Relaxed structures from a DFT study of interstitial Cr in BN (F-43m)

They can include metastable forms and reference structures, such as a clean host or a free molecule. Learned potentials proposed many of the starting structures, and made any amorphous part.

A periodic cell (B64CrN64, charge -1, net moment 1 μB), relaxed in HSE06:
129
Lattice="-7.2194 0 7.2194 0 7.2194 7.2194 -7.2194 7.2194 0" pbc="T T T"
B -1.797 1.798 0.012
B -3.601 3.598 0.023
B -5.441 5.434 0.034
B -3.611 1.817 1.8
B -5.421 3.611 1.809
B -1.8 3.611 1.823
B -7.224 5.418 1.815
B -3.609 5.411 1.813
B -9.017 7.225 1.809
N -2.706 2.709 2.71
N -4.516 4.512 2.709
N -6.317 6.32 2.711
N -8.113 8.129 2.71
B -3.606 0.039 3.58
B -7.217 3.606 3.61
B -3.61 3.609 3.609
B -5.416 5.416 3.61
B -1.804 5.414 3.611
B -7.215 7.227 3.613
B -9.029 9.021 3.615
B -7.234 10.822 3.649
N -4.516 2.709 4.507
N -6.316 4.512 4.51
N -2.711 4.512 4.513
N -8.119 6.317 4.51
N -4.512 6.318 4.511
N -9.925 8.128 4.505
N -6.313 8.126 4.513
N -8.147 9.906 4.52
B -7.211 1.8 5.413
B -3.614 1.798 5.41
B -5.415 3.609 5.415
B -1.818 3.606 5.425
B -7.216 5.413 5.418
B -3.61 5.418 5.416
B -0.042 5.426 5.435
B -9.035 7.219 5.409
B -5.416 7.227 5.415
B -1.797 7.213 5.415
B -7.237 9.006 5.419
B -3.591 8.984 5.429
B -8.976 3.578 5.456
B -5.683 10.934 5.648
B -10.564 5.177 5.716
N -6.311 2.704 6.316
N -8.093 4.504 6.33
N -4.515 4.516 6.313
N -9.898 6.333 6.346
N -6.321 6.323 6.307
N -2.708 6.32 6.315
N -11.735 8.115 6.301
N -8.136 8.113 6.312
N -4.512 8.118 6.32
N -9.939 9.924 6.316
N -8.161 11.736 6.346
N -6.367 9.873 6.375
B -7.21 3.612 7.223
B -3.613 3.613 7.221
B -9.023 5.398 7.229
B -5.421 5.428 7.208
B -1.815 5.418 7.228
B -14.431 7.225 7.219
B -10.837 7.218 7.211
B -7.231 7.218 7.211
B -3.609 7.233 7.209
B -12.63 9.022 7.216
B -9.038 9.019 7.213
B -5.418 9.017 7.229
B -7.257 10.831 7.252
N -8.112 2.709 8.131
N -6.338 4.523 8.099
N -11.736 6.324 8.131
N -8.132 6.317 8.115
N -4.513 6.357 8.079
N -13.53 8.128 8.125
N -9.935 8.116 8.109
N -6.332 8.134 8.105
N -2.701 8.125 8.123
N -11.732 9.933 8.119
N -8.139 9.925 8.124
N -4.516 9.917 8.133
N -9.925 11.738 8.112
N -6.339 11.736 8.146
N -8.119 13.542 8.123
N -9.921 4.506 8.151
B -5.426 3.659 9.01
B -7.247 5.421 9.005
B -3.6 5.447 8.982
B -12.629 7.22 9.026
B -9.034 7.215 9.016
B -5.428 7.267 8.978
B -14.423 9.038 9.04
B -10.831 9.012 9.008
B -7.228 9.029 9.02
B -9.021 10.835 9.014
N -11.808 11.89 9.754
N -8.121 4.513 9.934
N -9.927 6.313 9.925
N -6.408 6.384 9.853
N -11.725 8.103 9.907
N -8.13 8.122 9.914
N -4.513 8.163 9.885
N -13.515 9.948 9.945
N -9.879 9.891 9.877
N -6.324 9.931 9.921
N -8.116 11.73 9.921
N -9.916 13.543 9.918
B -5.337 5.7 10.542
B -10.821 7.213 10.826
B -7.245 7.238 10.82
B -12.598 9.013 10.823
B -8.995 8.992 10.827
B -5.42 9.031 10.816
B -9.011 12.626 10.82
B -10.618 10.584 10.928
N -11.82 13.702 11.553
N -8.134 6.325 11.731
N -9.899 8.091 11.733
N -6.341 8.143 11.718
N -11.603 9.776 11.671
N -8.097 9.904 11.735
N -9.787 11.655 11.735
Cr -11.759 11.757 11.697
N -13.703 11.667 11.861
B -5.424 7.228 12.579
N -8.114 8.12 13.54
N -13.537 13.545 13.528
N -9.916 9.901 13.551
N -11.794 11.705 13.677

A periodic cell (B64CrN64, charge -2), relaxed in HSE06:
129
Lattice="-7.2194 0 7.2194 0 7.2194 7.2194 -7.2194 7.2194 0" pbc="T T T"
B -1.817 1.814 0.006
B -1.81 0.017 1.801
B -1.818 3.616 1.808
B -3.611 5.401 1.796
N -2.717 2.715 2.701
N -4.517 4.507 2.702
N -6.318 6.32 2.706
N -8.117 8.134 2.705
B -3.61 0.042 3.592
B -1.819 1.811 3.606
B -3.615 3.608 3.599
B -8.997 5.414 3.581
B -5.411 5.41 3.6
B -1.807 5.411 3.612
B -7.213 7.228 3.608
B -3.602 7.21 3.608
B -7.236 10.823 3.657
N -4.518 2.706 4.508
N -6.311 4.511 4.505
N -2.716 4.51 4.514
N -8.109 6.323 4.501
N -4.512 6.316 4.51
N -9.921 8.136 4.502
N -6.316 8.123 4.513
N -8.154 9.905 4.519
B -3.615 1.797 5.407
B -8.951 3.569 5.43
B -5.413 3.606 5.412
B -1.822 3.604 5.425
B -7.204 5.415 5.413
B -3.611 5.417 5.416
B -0.044 5.417 5.44
B -9.023 7.23 5.403
B -5.411 7.231 5.42
B -1.802 7.212 5.418
B -7.248 8.998 5.426
B -3.592 8.992 5.439
B -10.367 5.104 5.721
B -5.699 10.886 5.677
N -6.306 2.701 6.318
N -8.064 4.506 6.326
N -4.515 4.514 6.315
N -6.316 6.323 6.309
N -2.712 6.319 6.317
N -9.856 6.359 6.333
N -11.733 8.113 6.305
N -8.137 8.11 6.313
N -4.514 8.118 6.326
N -9.942 9.921 6.319
N -6.404 9.835 6.381
N -8.17 11.731 6.35
B -10.587 3.957 6.877
B -7.225 0.009 7.216
B -7.204 3.613 7.224
B -3.615 3.611 7.225
B -8.996 5.422 7.24
B -5.417 5.429 7.215
B -1.82 5.418 7.23
B -10.834 7.199 7.199
B -7.228 7.217 7.223
B -3.615 7.24 7.213
B -12.628 9.019 7.219
B -9.04 9.012 7.217
B -5.419 9.025 7.269
B -7.269 10.818 7.264
B -5.481 12.641 7.26
N -8.116 2.715 8.127
N -9.893 4.547 8.146
N -6.329 4.521 8.109
N -11.74 6.313 8.118
N -8.111 6.323 8.126
N -4.514 6.353 8.088
N -13.534 8.129 8.125
N -9.937 8.108 8.11
N -6.35 8.109 8.118
N -2.713 8.134 8.118
N -11.731 9.931 8.124
N -8.15 9.914 8.133
N -9.929 11.736 8.116
N -8.13 13.547 8.124
N -4.604 9.856 8.19
N -6.376 11.733 8.165
B -5.42 3.659 9.023
B -7.24 5.419 9.019
B -3.603 5.449 8.989
B -12.629 7.214 9.018
B -9.031 7.208 9.02
B -5.431 7.262 8.994
B -14.429 9.043 9.036
B -10.831 9.007 9.01
B -7.23 9.018 9.031
B -3.66 9.057 8.998
B -9.024 10.831 9.018
B -5.419 10.793 9.009
B -7.233 12.631 9.034
N -11.791 11.88 9.78
N -8.123 4.511 9.937
N -9.93 6.31 9.925
N -6.397 6.369 9.876
N -11.727 8.102 9.909
N -8.135 8.113 9.923
N -4.515 8.146 9.907
N -13.517 9.949 9.949
N -9.887 9.888 9.884
N -6.343 9.922 9.939
N -8.116 11.731 9.915
N -9.915 13.55 9.915
B -5.317 5.696 10.578
B -7.244 7.229 10.831
B -12.602 9.015 10.831
B -8.996 8.989 10.832
B -5.426 9.023 10.818
B -7.214 10.817 10.826
B -10.644 10.602 10.923
N -11.804 13.707 11.58
N -8.138 6.318 11.735
N -9.904 8.089 11.733
N -6.342 8.134 11.728
N -11.617 9.782 11.687
N -8.083 9.899 11.726
N -9.752 11.665 11.685
Cr -11.741 11.781 11.757
N -13.7 11.651 11.875
B -5.423 7.22 12.59
B -7.212 9.014 12.633
N -8.123 8.124 13.541
N -9.887 9.901 13.509
N -13.564 13.552 13.536
N -12 11.652 13.695

A periodic cell (B64CrN64, charge +4), relaxed in HSE06:
129
Lattice="-7.2194 0 7.2194 0 7.2194 7.2194 -7.2194 7.2194 0" pbc="T T T"
B -0.015 0.007 0.016
B -1.791 1.775 0.015
B -5.439 5.448 0.046
B -3.555 3.539 0.067
B -1.791 0.007 1.792
B -3.599 1.81 1.796
B -0.015 1.775 1.791
B -5.415 3.618 1.815
B -1.81 3.581 1.809
B -7.217 5.422 1.809
B -3.613 5.41 1.824
B -5.423 7.213 1.813
N -2.708 2.7 2.706
N -4.511 4.51 2.707
N -6.317 6.314 2.708
N -8.122 8.114 2.706
B -3.536 0.122 3.538
B -5.42 1.832 3.607
B -1.796 1.811 3.598
B -0.069 3.537 3.553
B -7.212 3.618 3.612
B -3.612 3.612 3.613
B -8.981 5.448 3.589
B -5.413 5.412 3.613
B -1.824 5.41 3.613
B -7.213 7.213 3.605
B -3.614 7.206 3.614
B -5.436 8.977 3.59
N -4.513 2.709 4.512
N -6.318 4.51 4.513
N -2.708 4.51 4.511
N -8.118 6.316 4.516
N -4.513 6.314 4.511
N -9.905 8.145 4.518
N -6.319 8.115 4.509
N -8.122 9.924 4.51
B -7.23 1.81 5.427
B -3.606 1.834 5.421
B -5.414 3.612 5.414
B -1.814 3.618 5.415
B -7.202 5.41 5.413
B -3.614 5.412 5.412
B -0.046 5.448 5.441
B -8.987 7.24 5.411
B -5.412 7.206 5.412
B -1.813 7.212 5.425
B -7.229 9.005 5.407
B -3.588 8.976 5.438
B -5.485 0.122 5.488
B -8.96 3.539 5.47
B -5.454 10.679 5.453
B -10.429 5.208 5.816
N -6.318 2.7 6.316
N -8.11 4.498 6.329
N -4.514 4.511 6.316
N -6.318 6.314 6.316
N -2.709 6.313 6.316
N -11.726 8.145 6.339
N -8.115 8.129 6.315
N -4.51 8.114 6.318
N -9.925 9.936 6.32
N -6.327 9.91 6.327
N -8.12 11.737 6.314
N -9.859 6.351 6.385
B -5.427 1.811 7.231
B -7.217 3.581 7.215
B -3.612 3.618 7.213
B -5.413 5.41 7.202
B -1.807 5.423 7.219
B -7.209 7.226 7.211
B -3.603 7.213 7.214
B -9.025 9.036 7.22
B -5.405 9.004 7.23
B -7.231 10.842 7.232
B -8.962 5.399 7.284
B -10.835 7.241 7.259
N -8.123 2.691 8.12
N -9.914 4.499 8.134
N -6.332 4.498 8.107
N -11.728 6.316 8.125
N -8.123 6.325 8.121
N -4.516 6.314 8.116
N -13.538 8.114 8.122
N -9.928 8.13 8.128
N -6.315 8.128 8.116
N -2.707 8.114 8.121
N -11.734 9.924 8.122
N -8.123 9.935 8.122
N -4.511 9.924 8.12
N -9.93 11.737 8.124
N -6.315 11.737 8.118
N -8.122 13.535 8.122
B -5.471 3.538 8.957
B -7.285 5.399 8.96
B -3.587 5.448 8.98
B -9.035 7.226 9.036
B -5.409 7.237 8.987
B -10.839 9.004 9.017
B -7.22 9.035 9.026
B -9.014 10.843 9.015
N -8.137 4.498 9.912
N -9.927 6.314 9.926
N -6.385 6.346 9.859
N -11.735 8.114 9.925
N -8.127 8.128 9.928
N -4.52 8.142 9.906
N -13.549 9.901 9.913
N -9.916 9.91 9.916
N -6.32 9.934 9.924
N -11.762 11.732 9.892
N -8.126 11.737 9.93
N -9.928 13.544 9.927
B -5.823 5.196 10.42
B -7.258 7.238 10.837
B -9.015 9.004 10.841
B -10.79 10.678 10.792
N -8.127 6.314 11.728
N -9.925 8.114 11.733
N -6.338 8.141 11.725
N -11.73 9.898 11.731
N -8.123 9.923 11.734
N -13.572 11.727 11.704
Cr -11.74 12.298 11.728
N -11.72 13.86 11.741
N -9.896 11.739 11.762
N -8.123 8.113 13.537
N -9.915 9.903 13.548
N -13.534 13.543 13.534
N -11.703 11.737 13.569

A periodic cell (B64CrN64, charge +3, net moment 1 μB), relaxed in HSE06:
129
Lattice="-7.2194 0 7.2194 0 7.2194 7.2194 -7.2194 7.2194 0" pbc="T T T"
B -0.007 0 0.008
B -1.792 1.779 0.015
B -5.428 5.442 0.046
B -3.567 3.555 0.063
B -3.604 1.803 1.805
B -0.015 1.779 1.793
B -5.413 3.615 1.816
B -1.811 3.587 1.81
B -7.218 5.422 1.809
B -3.611 5.413 1.823
B -9.019 7.219 1.8
B -5.422 7.218 1.812
N -2.71 2.699 2.708
N -4.511 4.512 2.708
N -6.316 6.317 2.708
N -8.125 8.113 2.706
B -3.573 0.078 3.578
B -5.418 1.821 3.608
B -1.805 1.804 3.604
B -7.21 3.615 3.613
B -3.612 3.609 3.613
B -0.067 3.553 3.565
B -8.98 5.442 3.598
B -5.413 5.414 3.613
B -1.823 5.413 3.611
B -7.214 7.218 3.605
B -3.614 7.214 3.615
B -5.44 8.992 3.586
N -4.513 2.707 4.512
N -6.316 4.512 4.513
N -2.71 4.512 4.51
N -8.112 6.323 4.516
N -4.513 6.318 4.511
N -9.91 8.139 4.519
N -6.317 8.123 4.509
N -8.13 9.92 4.508
B -7.221 1.803 5.423
B -3.606 1.823 5.42
B -5.413 3.609 5.414
B -1.815 3.615 5.414
B -7.203 5.414 5.415
B -3.613 5.414 5.413
B -0.046 5.442 5.43
B -8.99 7.244 5.412
B -5.411 7.214 5.412
B -1.811 7.217 5.423
B -7.235 9.008 5.406
B -3.585 8.993 5.441
B -5.448 0.078 5.453
B -8.963 3.556 5.459
B -5.481 10.693 5.477
B -10.474 5.271 5.771
N -6.316 2.7 6.314
N -8.105 4.502 6.33
N -4.514 4.512 6.314
N -6.316 6.32 6.314
N -2.71 6.317 6.315
N -11.725 8.139 6.335
N -8.115 8.132 6.316
N -4.51 8.123 6.316
N -9.925 9.934 6.318
N -6.336 9.907 6.336
N -8.125 11.737 6.316
N -9.853 6.362 6.39
B -5.422 1.804 7.222
B -7.216 3.587 7.215
B -3.612 3.615 7.211
B -5.415 5.413 7.203
B -1.808 5.422 7.218
B -7.211 7.227 7.212
B -3.603 7.218 7.215
B -9.025 9.037 7.22
B -5.404 9.008 7.237
B -7.234 10.846 7.235
B -8.967 5.402 7.278
B -10.834 7.244 7.255
N -8.123 2.693 8.121
N -9.913 4.502 8.139
N -6.333 4.501 8.102
N -11.728 6.323 8.132
N -8.123 6.326 8.121
N -4.517 6.322 8.111
N -13.538 8.114 8.119
N -9.927 8.131 8.128
N -6.317 8.13 8.116
N -2.707 8.113 8.124
N -11.736 9.92 8.113
N -8.122 9.937 8.121
N -4.509 9.92 8.129
N -9.928 11.737 8.119
N -6.316 11.737 8.124
N -8.122 13.534 8.121
B -5.46 3.553 8.96
B -7.279 5.402 8.966
B -3.597 5.442 8.98
B -9.033 7.227 9.034
B -5.411 7.241 8.992
B -10.839 9.008 9.01
B -7.219 9.037 9.027
B -9.01 10.845 9.011
N -11.77 11.724 9.841
N -8.142 4.502 9.91
N -9.929 6.32 9.928
N -6.39 6.356 9.853
N -11.734 8.123 9.926
N -8.127 8.13 9.927
N -4.52 8.135 9.911
N -13.552 9.908 9.911
N -9.907 9.908 9.907
N -6.319 9.933 9.925
N -8.12 11.736 9.928
N -9.934 13.533 9.934
B -5.778 5.257 10.467
B -7.253 7.242 10.836
B -9.009 9.007 10.841
B -10.767 10.694 10.763
N -8.133 6.322 11.727
N -9.927 8.123 11.733
N -6.333 8.136 11.725
N -11.732 9.919 11.73
N -8.115 9.92 11.735
N -13.622 11.722 11.695
Cr -11.74 12.127 11.73
N -11.724 13.785 11.741
N -9.846 11.732 11.771
N -8.121 8.113 13.537
N -9.913 9.909 13.549
N -13.53 13.533 13.529
N -11.694 11.731 13.618

A periodic cell (B64CrN64, charge +3, net moment 3 μB), relaxed in DD-RSH-CAM:
129
Lattice="-7.2194 0 7.2194 0 7.2194 7.2194 -7.2194 7.2194 0" pbc="T T T"
B -1.787 1.762 0.035
B -3.627 3.611 0.025
B -7.207 7.206 0.004
B -5.34 3.614 1.744
B -3.589 1.792 1.817
B -1.791 3.603 1.813
B -7.173 5.453 1.755
B -9.001 7.228 1.793
N -2.691 2.695 2.707
N -4.473 4.508 2.679
N -6.303 6.316 2.703
N -8.11 8.111 2.711
B -6.858 3.668 3.28
B -5.373 1.763 3.626
B -3.581 3.596 3.608
B -5.349 5.432 3.57
B -1.799 5.404 3.615
B -10.842 7.228 3.633
B -7.181 7.245 3.6
B -3.615 7.194 3.603
B -9.011 9.023 3.616
B -5.421 9.011 3.599
B -7.216 10.821 3.615
N -6.179 4.404 4.38
N -4.482 2.677 4.508
N -2.7 4.501 4.512
N -4.511 6.303 4.513
N -9.922 8.117 4.52
N -6.31 8.116 4.516
N -8.115 9.917 4.517
Cr -8.018 4.41 4.618
N -8.112 6.367 4.561
B -5.368 3.561 5.406
B -3.6 5.397 5.416
B -12.634 7.214 5.429
B -5.389 7.234 5.41
B -1.805 7.186 5.423
B -3.669 8.945 5.405
B -10.821 9.016 5.426
B -7.217 9.029 5.42
B -9.018 10.822 5.419
B -5.422 10.821 5.417
B -7.215 12.624 5.418
B -10.858 5.422 5.453
B -9.069 7.268 5.462
B -7.296 5.756 5.786
N -6.324 2.711 6.308
N -4.513 4.501 6.312
N -9.93 6.317 6.33
N -2.705 6.297 6.323
N -11.731 8.119 6.32
N -8.124 8.13 6.338
N -4.514 8.1 6.323
N -9.923 9.92 6.321
N -6.31 9.917 6.321
N -8.114 11.721 6.321
N -6.237 6.389 6.385
N -8.021 4.643 6.455
B -12.625 5.421 7.214
B -10.841 7.227 7.234
B -3.595 7.197 7.228
B -12.631 9.017 7.223
B -9.035 9.027 7.229
B -5.411 9.018 7.221
B -10.828 10.812 7.218
B -7.213 10.823 7.212
B -9.017 12.617 7.216
B -7.174 3.615 7.266
B -5.378 5.394 7.258
B -9.048 5.451 7.286
B -7.229 7.277 7.296
N -8.114 2.706 8.118
N -9.917 4.506 8.121
N -6.29 4.51 8.15
N -11.725 6.315 8.12
N -4.496 6.301 8.134
N -13.532 8.117 8.119
N -9.929 8.118 8.127
N -6.307 8.121 8.138
N -2.694 8.103 8.134
N -11.732 9.918 8.12
N -8.115 9.916 8.122
N -4.493 9.913 8.116
N -9.921 11.716 8.126
N -6.295 11.729 8.11
N -8.112 13.528 8.121
N -8.122 6.34 8.16
B -10.809 5.417 9.019
B -3.622 5.388 9.01
B -12.62 7.226 9.014
B -9.031 7.221 9.045
B -5.404 7.202 9.043
B -14.425 9.021 9.025
B -10.84 9.006 9.013
B -7.223 8.994 9.005
B -12.63 10.814 9.033
B -9.035 10.787 8.994
B -7.21 5.412 9.053
N -6.245 9.845 9.848
N -8.115 4.506 9.93
N -9.922 6.309 9.928
N -6.307 6.311 9.941
N -11.731 8.111 9.923
N -8.118 8.116 9.934
N -4.496 8.102 9.936
N -13.534 9.917 9.928
N -9.929 9.908 9.921
N -11.73 11.718 9.929
N -8.077 11.719 9.875
N -9.946 13.552 9.904
B -9.13 12.727 10.721
B -7.216 7.206 10.843
B -9.065 8.953 10.803
B -10.882 10.777 10.784
B -12.636 12.623 10.842
N -8.118 6.307 11.736
N -9.952 8.078 11.728
N -6.319 8.119 11.737
N -11.743 9.901 11.727
N -13.531 11.721 11.735
N -9.977 11.68 11.737
N -11.724 13.526 11.741
N -8.248 9.789 11.828
B -9.362 10.456 12.553
B -7.225 8.973 12.679
N -11.728 11.722 13.541
N -13.53 13.529 13.537
N -8.123 8.088 13.56
N -10.001 9.853 13.609

A periodic cell (B64CrN64, charge +2, net moment 2 μB), relaxed in DD-RSH-CAM:
129
Lattice="-7.2194 0 7.2194 0 7.2194 7.2194 -7.2194 7.2194 0" pbc="T T T"
B -1.777 1.775 0.03
B -5.425 5.432 0.035
B -7.211 7.212 0.011
B -3.574 3.558 0.06
B -3.598 1.807 1.807
B -5.411 3.609 1.816
B -1.791 3.593 1.825
B -7.212 5.416 1.811
B -3.607 5.405 1.822
B -9.009 7.215 1.81
B -5.415 7.212 1.813
B -7.211 9.014 1.813
N -2.701 2.701 2.712
N -4.509 4.506 2.711
N -6.311 6.311 2.712
N -8.114 8.115 2.714
B -3.603 0.042 3.577
B -5.415 1.817 3.607
B -7.202 3.605 3.618
B -3.606 3.604 3.617
B -8.973 5.426 3.598
B -5.409 5.409 3.616
B -1.806 5.406 3.619
B -7.211 7.214 3.61
B -3.606 7.202 3.619
B -9.026 9.015 3.613
B -5.423 8.99 3.594
B -7.24 10.803 3.617
N -4.511 2.703 4.513
N -6.311 4.506 4.517
N -2.706 4.506 4.517
N -8.112 6.312 4.515
N -4.508 6.311 4.517
N -9.93 8.115 4.511
N -6.317 8.116 4.515
N -8.136 9.907 4.518
B -7.201 1.792 5.43
B -3.614 1.801 5.416
B -5.407 3.603 5.422
B -7.202 5.406 5.42
B -3.606 5.408 5.421
B -9.012 7.224 5.403
B -5.411 7.209 5.416
B -1.791 7.199 5.432
B -7.252 8.991 5.413
B -9.036 10.821 5.423
B -7.24 12.628 5.441
B -8.928 3.539 5.485
B -3.574 8.965 5.466
B -5.574 10.704 5.547
B -10.555 5.287 5.666
N -6.306 2.698 6.325
N -8.092 4.494 6.341
N -4.511 4.51 6.32
N -6.318 6.317 6.314
N -2.701 6.311 6.322
N -11.733 8.109 6.31
N -8.136 8.111 6.315
N -4.506 8.113 6.326
N -9.935 9.921 6.322
N -8.137 11.724 6.336
N -9.888 6.33 6.352
N -6.364 9.867 6.375
B -7.201 3.595 7.233
B -3.614 3.609 7.224
B -5.415 5.418 7.208
B -10.846 7.226 7.235
B -7.227 7.216 7.209
B -3.597 7.218 7.218
B -12.632 9.018 7.227
B -9.04 9.023 7.22
B -5.411 9.001 7.242
B -9.026 12.632 7.23
B -8.983 5.392 7.264
B -7.253 10.832 7.254
N -8.107 2.695 8.136
N -9.91 4.497 8.14
N -6.336 4.516 8.105
N -11.727 6.311 8.13
N -8.136 6.317 8.115
N -4.511 6.347 8.093
N -13.527 8.113 8.129
N -9.939 8.119 8.122
N -6.329 8.136 8.106
N -2.695 8.112 8.131
N -11.733 9.932 8.133
N -8.136 9.927 8.131
N -4.506 9.915 8.13
N -9.93 11.731 8.128
N -6.317 11.727 8.127
N -8.114 13.529 8.128
B -5.446 3.631 9.002
B -7.258 5.413 8.991
B -3.603 5.448 8.983
B -9.041 7.216 9.027
B -5.416 7.282 8.963
B -10.845 9.008 9.018
B -7.226 9.035 9.027
B -9.012 10.841 9.019
N -6.429 6.413 9.829
N -11.845 11.879 9.795
N -8.118 4.509 9.932
N -9.925 6.311 9.931
N -11.727 8.111 9.93
N -8.136 8.127 9.924
N -4.511 8.15 9.896
N -13.526 9.93 9.938
N -9.887 9.889 9.912
N -6.318 9.928 9.925
N -8.112 11.727 9.93
N -9.923 13.528 9.934
B -5.451 5.727 10.52
B -7.258 7.254 10.831
B -8.982 8.979 10.852
B -10.555 10.576 10.952
N -11.845 13.669 11.583
N -8.118 6.311 11.733
N -9.909 8.102 11.745
N -6.337 8.138 11.726
N -8.092 9.901 11.748
Cr -11.719 11.799 11.663
N -11.705 9.845 11.756
N -13.617 11.661 11.804
N -9.785 11.667 11.793
B -5.445 7.242 12.614
N -8.107 8.107 13.547
N -13.527 13.524 13.532
N -9.899 9.896 13.565
N -11.708 11.703 13.617

A periodic cell (B64CrN64, charge +1, net moment 1 μB), relaxed in DD-RSH-CAM:
129
Lattice="-7.2194 0 7.2194 0 7.2194 7.2194 -7.2194 7.2194 0" pbc="T T T"
B -1.782 1.785 0.022
B -5.421 5.426 0.029
B -3.589 3.563 0.054
B -3.603 1.817 1.8
B -5.418 3.612 1.812
B -1.792 3.603 1.822
B -7.219 5.418 1.808
B -3.61 5.411 1.817
B -9.009 7.223 1.804
B -5.417 7.217 1.809
N -2.703 2.709 2.709
N -4.514 4.511 2.708
N -6.317 6.316 2.709
N -8.113 8.124 2.709
B -3.603 0.055 3.565
B -5.42 1.822 3.599
B -1.807 1.804 3.612
B -7.214 3.609 3.614
B -3.608 3.61 3.612
B -8.993 5.424 3.603
B -5.415 5.414 3.613
B -1.803 5.411 3.615
B -7.219 7.219 3.609
B -3.61 7.21 3.615
B -5.42 8.998 3.601
B -7.23 10.813 3.629
N -4.515 2.71 4.507
N -6.318 4.512 4.513
N -2.709 4.512 4.513
N -8.122 6.317 4.512
N -4.513 6.316 4.513
N -9.93 8.126 4.504
N -6.324 8.117 4.513
N -8.14 9.909 4.517
B -7.208 1.8 5.42
B -3.616 1.806 5.41
B -5.413 3.61 5.417
B -1.817 3.606 5.42
B -7.214 5.412 5.417
B -3.609 5.414 5.417
B -9.028 7.224 5.401
B -5.418 7.215 5.414
B -1.792 7.204 5.424
B -7.256 8.996 5.415
B -7.23 12.617 5.433
B -8.947 3.555 5.47
B -3.589 8.973 5.462
B -5.547 10.699 5.549
B -10.619 5.294 5.642
N -6.311 2.705 6.319
N -8.1 4.501 6.336
N -4.515 4.517 6.315
N -9.907 6.329 6.344
N -6.326 6.323 6.309
N -2.703 6.316 6.315
N -11.736 8.117 6.302
N -8.145 8.113 6.314
N -4.512 8.113 6.326
N -9.939 9.927 6.317
N -8.141 11.728 6.335
N -6.369 9.865 6.379
B -5.414 1.806 7.22
B -7.208 3.606 7.227
B -3.616 3.616 7.22
B -5.42 5.427 7.204
B -1.806 5.415 7.223
B -14.426 7.215 7.219
B -10.85 7.228 7.227
B -7.237 7.22 7.209
B -3.603 7.226 7.21
B -9.046 9.027 7.219
B -5.42 9.004 7.242
B -7.256 10.832 7.25
B -8.999 5.401 7.252
N -8.108 2.703 8.131
N -9.915 4.501 8.139
N -6.342 4.525 8.097
N -11.733 6.318 8.129
N -8.144 6.321 8.112
N -4.513 6.361 8.077
N -13.528 8.12 8.123
N -9.946 8.125 8.119
N -6.339 8.138 8.105
N -2.697 8.12 8.124
N -11.736 9.941 8.126
N -8.145 9.931 8.13
N -4.512 9.917 8.131
N -9.93 11.74 8.117
N -6.325 11.731 8.127
N -8.113 13.535 8.12
B -5.437 3.658 9
B -7.257 5.421 8.995
B -3.603 5.46 8.971
B -9.046 7.222 9.024
B -5.425 7.286 8.96
B -14.427 9.026 9.031
B -10.85 9.019 9.017
B -7.237 9.037 9.026
B -9.027 10.845 9.021
N -6.43 6.409 9.835
N -11.84 11.921 9.758
N -8.118 4.514 9.932
N -9.93 6.315 9.929
N -11.733 8.115 9.926
N -8.144 8.132 9.922
N -4.513 8.168 9.882
N -13.52 9.941 9.937
N -9.907 9.9 9.915
N -6.326 9.934 9.921
N -8.122 11.732 9.927
N -9.918 13.542 9.921
B -5.368 5.762 10.483
B -7.257 7.251 10.825
B -8.999 8.993 10.845
B -10.623 10.608 10.945
N -11.841 13.707 11.539
N -8.118 6.312 11.73
N -9.915 8.105 11.742
N -6.342 8.147 11.719
N -8.1 9.907 11.743
Cr -11.734 11.803 11.664
N -11.719 9.827 11.773
N -13.624 11.641 11.824
N -9.792 11.668 11.795
B -5.436 7.245 12.587
N -8.108 8.113 13.54
N -13.52 13.526 13.522
N -9.906 9.9 13.562
N -11.719 11.688 13.638
